Relaxed structures: Cs2PbSnF6

In Cs2PbSnF6, every Cs atom was replaced by K, Rb or Tl. Each began in the structure of Cs2PbSnF6, and the atoms and the lattice relaxed within its symmetry.

Cs2PbSnF6 (P4/mmm), unstable to distortion according to a learned potential, relaxed in PBEsol (GPAW):
{"group": "P4/mmm", "cell": {"a": 4.763, "c": 9.499}, "sites": [["Cs", "2h", 0.5, 0.5, 0.2461], ["F", "2e", 0, 0.5, 0.5], ["F", "2f", 0, 0.5, 0], ["F", "2g", 0, 0, 0.2446], ["Pb", "1b", 0, 0, 0.5], ["Sn", "1a", 0, 0, 0]]}

K2PbSnF6 (P4/mmm), unstable to distortion according to a learned potential, relaxed in PBEsol (GPAW):
{"group": "P4/mmm", "cell": {"a": 4.709, "c": 9.389}, "sites": [["F", "2e", 0, 0.5, 0.5], ["F", "2f", 0, 0.5, 0], ["F", "2g", 0, 0, 0.2439], ["K", "2h", 0.5, 0.5, 0.241], ["Pb", "1b", 0, 0, 0.5], ["Sn", "1a", 0, 0, 0]]}

Rb2PbSnF6 (P4/mmm), unstable to distortion according to a learned potential, relaxed in PBEsol (GPAW):
{"group": "P4/mmm", "cell": {"a": 4.728, "c": 9.427}, "sites": [["F", "2e", 0, 0.5, 0.5], ["F", "2f", 0, 0.5, 0], ["F", "2g", 0, 0, 0.2443], ["Pb", "1b", 0, 0, 0.5], ["Rb", "2h", 0.5, 0.5, 0.2436], ["Sn", "1a", 0, 0, 0]]}

Tl2PbSnF6 (P4/mmm), unstable to distortion according to a learned potential, relaxed in PBEsol (GPAW):
{"group": "P4/mmm", "cell": {"a": 4.694, "c": 9.351}, "sites": [["F", "2e", 0, 0.5, 0.5], ["F", "2f", 0, 0.5, 0], ["F", "2g", 0, 0, 0.2428], ["Pb", "1b", 0, 0, 0.5], ["Sn", "1a", 0, 0, 0], ["Tl", "2h", 0.5, 0.5, 0.2418]]}

Rb2PbSnF6 (P4/mmm), held on the lattice of Cs2PbSnF6, relaxed in r2SCAN (VASP):
{"group": "P4/mmm", "cell": {"a": 4.789, "c": 9.549}, "sites": [["F", "2e", 0, 0.5, 0.5], ["F", "2f", 0, 0.5, 0], ["F", "2g", 0, 0, 0.2443], ["Pb", "1b", 0, 0, 0.5], ["Rb", "2h", 0.5, 0.5, 0.2433], ["Sn", "1a", 0, 0, 0]]}

Rb2PbSnF6 (P4/mmm), held on the lattice of Cs2PbSnF6, relaxed in PBEsol (GPAW):
{"group": "P4/mmm", "cell": {"a": 4.763, "c": 9.499}, "sites": [["F", "2e", 0, 0.5, 0.5], ["F", "2f", 0, 0.5, 0], ["F", "2g", 0, 0, 0.2441], ["Pb", "1b", 0, 0, 0.5], ["Rb", "2h", 0.5, 0.5, 0.2429], ["Sn", "1a", 0, 0, 0]]}
